Monoclinic Cu4V3SbO8 from first principles

The starting structure is that of Li4SbFe3O8 (C2/m), with Fe replaced by V, and Li replaced by Cu.

VASP relaxed the atoms and the lattice in PBE+U, with PBE PAW potentials (O, V_pv, Cu, Sb), a 520 eV cutoff, Gaussian smearing of 0.05 eV, U = 3.25 eV on V d and 4×4×5 k-points along the computed cell's own vectors. r2SCAN was run once at that geometry, with no U, from the same starting spins. The spins are collinear and spin–orbit coupling is left out, so no moment has an orbital part. An atom's moment is the part within a sphere round it, so the atoms' moments needn't add up to the cell's. In a test, such moments on V to Ni lay typically 0.2 to 0.4 μB from measured ordered moments. In a test, a search of spin orders like the one below ended with antiparallel spins for three in four known antiferromagnets, and with parallel ones for seven in eight ferromagnets.

Computing times, on virtual CPUs of a shared Intel Xeon server
Method | k-points | Work | Runs | Total CPU time
PBE+U (VASP) | 4×4×5 | 1 cell of 16 atoms, relaxed | 30 | 43 h
r2SCAN (VASP) | 4×4×5 | 1 cell of 16 atoms, fixed geometry | 1 | 11 h
A total includes any relaxation, mostly from another method's geometry, and further runs for band edges, spin states, other properties or references, whose cells and meshes can differ.

A machine-learned potential finds that the relaxed structure, once disturbed, distorts and gains about 244 meV per atom or more. The atoms moved far, or the cell changed much in shape, as it relaxed. So its bonds may not be those of the starting structure. The relaxed crystal lies within 0.1 Å of the higher symmetry R-3m. In a test of crystals so near a higher symmetry, about one in twenty had stopped over 1 meV per atom short of its minimum. The PBE+U formation energy is against the pure elements, each relaxed by the same method but with no U on V. It includes the fitted corrections of Wang et al. (2021) that the Materials Project uses: −0.687 eV for each O and −1.700 eV for each V. In a test on known compounds, such values lay typically 0.05 eV per atom from measured enthalpies, and over 0.18 in one case of ten. It doesn't show whether the crystal is stable against other compounds.

The crystal is monoclinic, C2/m (No. 12), with a = 11.166 Å, b = 6.460 Å, c = 6.850 Å, β = 123.0°. These and the sites are of the conventional cell, and the computed one has 16 atoms.

Element | Site | Position | Spin moment in PBE+U (μB) | Spin moment in r2SCAN (μB)
O | 4i | 0.6072, 0, 0.3212 | 0.00 | 0.00
O | 8j | 0.3502, 0.2293, 0.3213 | 0.00 | 0.00
O | 4i | 0.1211, 0, 0.3215 | −0.03 | −0.04
V | 4f | 1/4, 1/4, 1/2 | 1.94 | 1.91
V | 2d | 0, 1/2, 1/2 | −1.93 | −1.90
Cu | 4e | 1/4, 1/4, 0 | 0.00 | 0.00
Cu | 2b | 0, 1/2, 0 | 0.00 | 0.00
Cu | 2a | 0, 0, 0 | 0.00 | 0.00
Sb | 2c | 0, 0, 1/2 | 0.00 | −0.01

Net spin moment of the 16-atom cell: PBE+U gives 2.00 μB, r2SCAN gives 2.00 μB
Formation energy: PBE+U gives −1.650 eV/atom
Volume: PBE+U gives 12.96 Å³ per atom

In PBE+U the state given has antiparallel spins that don't cancel, and a gap at the computed k-points. Its spins started with sizes of 3 μB on V. The crystal was first relaxed from a start with parallel spins, and two other patterns of signs were then tried at that geometry. The lower lay 11 meV per atom of V below the first state, so it was relaxed in its turn and is the one given. The first had parallel spins, with a net moment of 6.00 μB for this cell. An order that wasn't tried may lie lower. The relaxation kept the symmetry of the atoms and their starting spins. Any distortions of under 0.02 Å were then averaged out.